Relaxed structures: Ni

One point defect at a time was put into pure Ni: Ni vacancy; Ni interstitial; H interstitial. The perfect cell has 27 atoms. Its lattice was held, and the atoms relaxed.

A neutral H interstitial in Ni (Fm-3m), 27-atom cell, spin-polarized, relaxed in PBE (VASP):
{"group": "Fm-3m", "cell": {"a": 10.553}, "sites": [["H", "4b", 0, 0, 0.5], ["Ni", "4a", 0, 0, 0], ["Ni", "24e", 0, 0, 0.3301], ["Ni", "32f", 0.1672, 0.1672, 0.3328], ["Ni", "48h", 0, 0.1668, 0.1668]]}
